Relaxed structures: CaMgAu2

Films of CaMgAu2 with (110) faces were cut to different thicknesses. Each has the bulk's composition, and bare surfaces. The in-plane lattice was held at the bulk's, and all atoms relaxed.

The (110) surface of CaMgAu2 (P4/mmm), 4.8 Å film, relaxed in r2SCAN:
8
Lattice="6.9102 0 0 0 4.8642 0 0 0 15.415" pbc="T T F"
Ca 0 2.432 6.333
Mg 3.455 2.432 6.379
Au 1.951 0 6.741
Au 4.959 0 6.741
Au 1.951 2.432 8.674
Au 4.959 2.432 8.674
Mg 3.455 0 9.036
Ca 0 0 9.082

The (110) surface of CaMgAu2 (P4/mmm), 4.8 Å film, relaxed in PBEsol:
8
Lattice="6.8589 0 0 0 4.83 0 0 0 15.415" pbc="T T F"
Ca 0 2.415 6.344
Mg 3.429 2.415 6.339
Au 1.941 0 6.772
Au 4.918 0 6.772
Au 1.941 2.415 8.643
Au 4.918 2.415 8.643
Ca 0 0 9.071
Mg 3.429 0 9.076

The (110) surface of CaMgAu2 (P4/mmm), 7.2 Å film, relaxed in r2SCAN:
12
Lattice="6.9102 0 0 0 4.8642 0 0 0 17.83" pbc="T T F"
Ca 0 2.432 6.257
Au 1.986 0 6.608
Au 4.924 0 6.608
Mg 3.455 2.432 6.668
Ca 0 0 8.915
Mg 3.455 0 8.915
Au 1.811 2.432 8.915
Au 5.099 2.432 8.915
Au 1.986 0 11.222
Au 4.924 0 11.222
Mg 3.455 2.432 11.162
Ca 0 2.432 11.573

The (110) surface of CaMgAu2 (P4/mmm), 7.2 Å film, relaxed in PBEsol:
12
Lattice="6.8589 0 0 0 4.83 0 0 0 17.83" pbc="T T F"
Ca 0 2.415 6.289
Au 1.962 0 6.629
Au 4.897 0 6.629
Mg 3.429 2.415 6.645
Ca 0 0 8.915
Mg 3.429 0 8.915
Au 1.802 2.415 8.915
Au 5.057 2.415 8.915
Au 1.962 0 11.201
Au 4.897 0 11.201
Mg 3.429 2.415 11.185
Ca 0 2.415 11.541

The (110) surface of CaMgAu2 (P4/mmm), 9.7 Å film, relaxed in r2SCAN:
16
Lattice="6.9102 0 0 0 4.8642 0 0 0 20.2451" pbc="T T F"
Ca 0 2.432 6.239
Mg 3.455 2.432 6.479
Au 2.01 0 6.674
Au 4.9 0 6.674
Au 1.894 2.432 8.763
Au 5.016 2.432 8.763
Ca 0 0 8.903
Mg 3.455 0 9.109
Mg 3.455 2.432 11.136
Ca 0 2.432 11.342
Au 1.894 0 11.482
Au 5.016 0 11.482
Au 2.01 2.432 13.571
Au 4.9 2.432 13.571
Mg 3.455 0 13.766
Ca 0 0 14.006

The (110) surface of CaMgAu2 (P4/mmm), 9.7 Å film, relaxed in PBEsol:
16
Lattice="6.8589 0 0 0 4.83 0 0 0 20.2451" pbc="T T F"
Ca 0 2.415 6.27
Mg 3.429 2.415 6.43
Au 1.993 0 6.716
Au 4.866 0 6.716
Au 1.885 2.415 8.73
Au 4.974 2.415 8.73
Ca 0 0 8.93
Mg 3.429 0 9.13
Mg 3.429 2.415 11.115
Ca 0 2.415 11.315
Au 1.885 0 11.515
Au 4.974 0 11.515
Au 1.993 2.415 13.529
Au 4.866 2.415 13.529
Mg 3.429 0 13.815
Ca 0 0 13.975

The (110) surface of CaMgAu2 (P4/mmm), 12.1 Å film, relaxed in r2SCAN:
20
Lattice="6.9102 0 0 0 4.8642 0 0 0 22.6601" pbc="T T F"
Ca 0 2.432 6.241
Mg 3.455 2.432 6.538
Au 2.002 0 6.631
Au 4.908 0 6.631
Ca 0 0 8.853
Au 1.911 2.432 8.85
Au 4.999 2.432 8.85
Mg 3.455 0 9.021
Au 1.907 0 11.33
Au 5.003 0 11.33
Ca 0 2.432 11.33
Mg 3.455 2.432 11.33
Mg 3.455 0 13.64
Ca 0 0 13.807
Au 1.911 2.432 13.81
Au 4.999 2.432 13.81
Au 2.002 0 16.029
Au 4.908 0 16.029
Mg 3.455 2.432 16.122
Ca 0 2.432 16.419

The (110) surface of CaMgAu2 (P4/mmm), 12.1 Å film, relaxed in PBEsol:
20
Lattice="6.8589 0 0 0 4.83 0 0 0 22.6601" pbc="T T F"
Ca 0 2.415 6.29
Mg 3.429 2.415 6.515
Au 1.983 0 6.677
Au 4.876 0 6.677
Au 1.896 2.415 8.842
Au 4.963 2.415 8.842
Ca 0 0 8.881
Mg 3.429 0 9.038
Au 1.883 0 11.33
Au 4.976 0 11.33
Ca 0 2.415 11.33
Mg 3.429 2.415 11.33
Mg 3.429 0 13.622
Ca 0 0 13.779
Au 1.896 2.415 13.818
Au 4.963 2.415 13.818
Au 1.983 0 15.983
Au 4.876 0 15.983
Mg 3.429 2.415 16.145
Ca 0 2.415 16.37
